Relaxed structures: Cd5Sn

Biaxial strain was applied to Cd5Sn in the (0001) plane. Positive strain is tensile. The atoms and the rest of the lattice relaxed, so that the only stress is the imposed one.

Cd5Sn (R32), -1% biaxial strain in the (0001) plane, relaxed in PBEsol (Quantum ESPRESSO):
{"group": "R32", "cell": {"a": 5.24, "c": 16.386}, "sites": [["Cd", "6c", 0, 0, 0.3312], ["Cd", "9e", 0, 0.6702, 0.5], ["Sn", "3a", 0, 0, 0]]}

Cd5Sn (R32), +1% biaxial strain in the (0001) plane, relaxed in PBEsol (Quantum ESPRESSO):
{"group": "R32", "cell": {"a": 5.346, "c": 16.11}, "sites": [["Cd", "6c", 0, 0, 0.3306], ["Cd", "9e", 0, 0.6719, 0.5], ["Sn", "3a", 0, 0, 0]]}

Cd5Sn (R32), +2% biaxial strain in the (0001) plane, relaxed in PBEsol (Quantum ESPRESSO):
{"group": "R32", "cell": {"a": 5.399, "c": 15.902}, "sites": [["Cd", "6c", 0, 0, 0.3304], ["Cd", "9e", 0, 0.673, 0.5], ["Sn", "3a", 0, 0, 0]]}

Cd5Sn (R32), +2% biaxial strain in the (0001) plane, other dimensions held, relaxed in PBEsol (Quantum ESPRESSO):
{"group": "R32", "cell": {"a": 5.399, "c": 16.249}, "sites": [["Cd", "6c", 0, 0, 0.3303], ["Cd", "9e", 0, 0.6722, 0.5], ["Sn", "3a", 0, 0, 0]]}
